Computed properties of La2ScAlS6 (P4/mmm)

This crystal was modelled from La2LuAlO6 (P4/mmm; itself made from LaAlO3 by substitution) by replacing Lu by Sc, then replacing O by S.

Method
r2SCAN: meta-GGA DFT (VASP), gave the structure
HSE06: hybrid DFT (VASP), at the r2SCAN geometry
PBEsol: plane-wave DFT (VASP), relaxed for itself

Computing times, on virtual CPUs of a shared Intel Xeon server
Method | k-points | One run
r2SCAN (VASP) | 5×5×3 | 3.9 min on 1 CPU
PBEsol (VASP) | 5×5×3 | 2.2 min on 1 CPU
mBJ (VASP) | 5×5×3 | 7 min on 1 CPU
HSE06 (VASP) | 3×3×2 | 2.5 min on 6 CPUs
One run is the wall time to compute the 10-atom cell from scratch, at fixed geometry with those k-points, plus any analysis of its bands, orbitals and charges, which differs between methods.

A machine-learned potential finds that this structure, once disturbed, distorts and gains at least 270 meV per atom. The formation energy's elemental references include the S8 molecule.

Structure
The crystal is tetragonal (P4/mmm). Its primitive cell in extended XYZ format, in Å:
10
Lattice="4.7985 0 0 0 4.7985 0 0 0 9.4375" pbc="T T T"
S 2.399 0 0
S 0 2.399 0
S 0 0 2.254
S 2.399 0 4.719
S 0 2.399 4.719
S 0 0 7.183
Al 0 0 0
La 2.399 2.399 2.295
La 2.399 2.399 7.143
Sc 0 0 4.719

Sc has 6 S at 2.40 to 2.46 Å; Al has 6 S at 2.25 to 2.40 Å.

Properties
Band gap (eV): r2SCAN gives 1.37, HSE06 gives 1.67, PBEsol gives 0.92
Formation energy (eV/atom): r2SCAN gives −1.861, PBEsol gives −1.632
Volume per atom (Å³): r2SCAN gives 21.73, PBEsol gives 21.05
Harmonic-mean electron mass (m_e): r2SCAN gives 0.469, PBEsol gives 0.332
Harmonic-mean hole mass (m_e): r2SCAN gives 0.50, PBEsol gives 0.47

In r2SCAN the gap is indirect; the valence edge is mainly S p.

Stability
At 0 K, the machine-learned potential SevenNet-l3i5+D3(BJ) finds it unstable, with imaginary vibration at the zone centre (down to 115i cm⁻¹).